Tetragonal Al2NbRu3 from first principles

This crystal was modelled from Ti2NbRu3 (P4/mmm; itself made from TiRu by substitution) by replacing Ti by Al.

Method
Structure relaxed by PBEsol in the program VASP. Relaxed separately: the machine-learned potential MACE-MPA-0.

Computing times, on virtual CPUs of a shared server
Method | k-points | One run
PBEsol (VASP) | 11×11×4 | 77 s on 1 CPU
MACE-MPA-0 | n/a | under 1 s on 1 CPU
One run is the wall time to compute the 6-atom cell from scratch, at fixed geometry with those k-points, plus any analysis of its bands, orbitals and charges, which differs between methods.

The plasma energy is the unscreened one, from the bands' slopes on the Fermi surface, which was sampled on a fine grid of its own, and not on the k-mesh. It is not the plasmon's energy, which is shifted by transitions between bands. Among metals that have been measured, Drude fits to optical data mostly come within 10% of such values for simple and noble metals. They are up to about 40% lower for transition metals and their compounds, and lower still for strongly correlated ones. The mean over directions is a root mean square. The product ρλ of resistivity and mean free path follows from the Fermi surface alone, which was sampled on a fine grid of its own, and not on the k-mesh. It assumes one mean free path λ for all electrons, and gives neither ρ nor λ by itself. The smaller it is, the less resistivity a thin film's or wire's surfaces add. As a guide to real films it is rough: among metals that have been measured, fits to resistivity against thickness match it for some, and are larger for most, at times tenfold. The mean over directions is a harmonic one.

Structure
The crystal is tetragonal (P4/mmm). Its primitive cell in POSCAR format:
Al2NbRu3
1.0
3.061 0 0
0 3.061 0
0 0 8.9753
Al Nb Ru
2 1 3
Direct
0 0 0.8434
0 0 0.1566
0 0 0.5
0.5 0.5 0
0.5 0.5 0.3291
0.5 0.5 0.6709

Properties
Property | PBEsol | MACE-MPA-0
Formation energy (eV/atom) | −0.594 | −0.602
Volume per atom (Å³) | 14.02 | 14.54
Drude plasma energy (mean over directions), in eV | 4.91 | n/a
Resistivity times mean free path, ρλ (mean over directions), in 10⁻¹⁶ Ω m² | 12.8 | n/a

It has no band gap in PBEsol, and the states at the Fermi level are mainly Ru d.

Stability
At 0 K, PBEsol finds no imaginary vibration at the zone centre.